Relaxed structures: ZrCl

A second layer was laid on a sheet of ZrCl, in different stackings. The atoms and the in-plane lattice relaxed, and the threefold axis kept the layers from sliding.

A sheet of ZrCl, relaxed in PBE+D3(BJ) (GPAW):
4
Lattice="3.396 0 0 -1.698 2.9411 0 0 0 18.8526" pbc="T T F"
Cl 1.698 0.98 6.493
Zr 0 0 8.238
Zr 0 1.961 10.614
Cl 1.698 0.98 12.36

A sheet of ZrCl, relaxed in r2SCAN+rVV10 (VASP):
4
Lattice="3.4266 0 0 -1.7133 2.9675 0 0 0 18.8526" pbc="T T F"
Cl 1.713 0.989 6.502
Zr 0 0 8.242
Zr 0 1.978 10.61
Cl 1.713 0.989 12.351

A sheet of ZrCl, relaxed in LDA (CP2K):
4
Lattice="3.3582 0 0 -1.6791 2.9083 0 0 0 18.8526" pbc="T T F"
Cl 1.679 0.969 6.536
Zr 0 0 8.246
Zr 0 1.939 10.606
Cl 1.679 0.969 12.317

A sheet of ZrCl, two layers, parallel, Cl over Cl, relaxed in PBE+D3(BJ) (GPAW):
8
Lattice="3.3945 0 0 -1.6973 2.9398 0 0 0 28.447" pbc="T T F"
Cl 0 0 6.635
Zr 0 1.96 8.381
Zr 1.697 0.98 10.756
Cl 0 0 12.496
Cl 0 0 15.951
Zr 0 1.96 17.691
Zr 1.697 0.98 20.066
Cl 0 0 21.812

A sheet of ZrCl, two layers, parallel, Cl over Cl, relaxed in LDA (CP2K):
8
Lattice="3.3585 0 0 -1.6792 2.9085 0 0 0 28.447" pbc="T T F"
Cl 0 0 6.746
Zr 0 1.939 8.457
Zr 1.679 0.97 10.817
Cl 0 0 12.526
Cl 0 0 15.921
Zr 0 1.939 17.63
Zr 1.679 0.97 19.99
Cl 0 0 21.701

A sheet of ZrCl, two layers, parallel, Cl over Zr, relaxed in PBE+D3(BJ) (GPAW):
8
Lattice="3.3958 0 0 -1.6979 2.9408 0 0 0 27.747" pbc="T T F"
Cl 0 0 6.508
Zr 0 1.961 8.254
Zr 1.698 0.98 10.629
Cl 0 0 12.366
Cl 0 1.961 15.381
Zr 1.698 0.98 17.118
Zr 0 0 19.493
Cl 0 1.961 21.239

A sheet of ZrCl, two layers, parallel, Cl over Zr, relaxed in LDA (CP2K):
8
Lattice="3.3599 0 0 -1.68 2.9098 0 0 0 27.747" pbc="T T F"
Cl 0 0 6.666
Zr 0 1.94 8.376
Zr 1.68 0.97 10.735
Cl 0 0 12.441
Cl 0 1.94 15.306
Zr 1.68 0.97 17.012
Zr 0 0 19.371
Cl 0 1.94 21.081

A sheet of ZrCl, two layers, turned 180°, Cl over Cl, relaxed in PBE+D3(BJ) (GPAW):
8
Lattice="3.3947 0 0 -1.6973 2.9399 0 0 0 28.447" pbc="T T F"
Cl 0 0 6.632
Zr 0 1.96 8.377
Zr 1.697 0.98 10.753
Cl 0 0 12.493
Cl 0 0 15.954
Zr 1.697 0.98 17.694
Zr 0 1.96 20.07
Cl 0 0 21.815

A sheet of ZrCl, two layers, turned 180°, Cl over Cl, relaxed in LDA (CP2K):
8
Lattice="3.3585 0 0 -1.6792 2.9085 0 0 0 28.447" pbc="T T F"
Cl 0 0 6.75
Zr 0 1.939 8.46
Zr 1.679 0.97 10.82
Cl 0 0 12.528
Cl 0 0 15.919
Zr 1.679 0.97 17.627
Zr 0 1.939 19.987
Cl 0 0 21.697

A sheet of ZrCl, two layers, turned 180°, Cl over Zr, relaxed in PBE+D3(BJ) (GPAW):
8
Lattice="3.3956 0 0 -1.6978 2.9407 0 0 0 27.747" pbc="T T F"
Cl 0 0 6.506
Zr 0 1.96 8.251
Zr 1.698 0.98 10.626
Cl 0 0 12.364
Cl 0 1.96 15.383
Zr 0 0 17.121
Zr 1.698 0.98 19.496
Cl 0 1.96 21.241

A sheet of ZrCl, two layers, turned 180°, Cl over Zr, relaxed in LDA (CP2K):
8
Lattice="3.3593 0 0 -1.6797 2.9093 0 0 0 27.747" pbc="T T F"
Cl 0 0 6.655
Zr 0 1.94 8.366
Zr 1.68 0.97 10.725
Cl 0 0 12.432
Cl 0 1.94 15.314
Zr 0 0 17.022
Zr 1.68 0.97 19.381
Cl 0 1.94 21.092
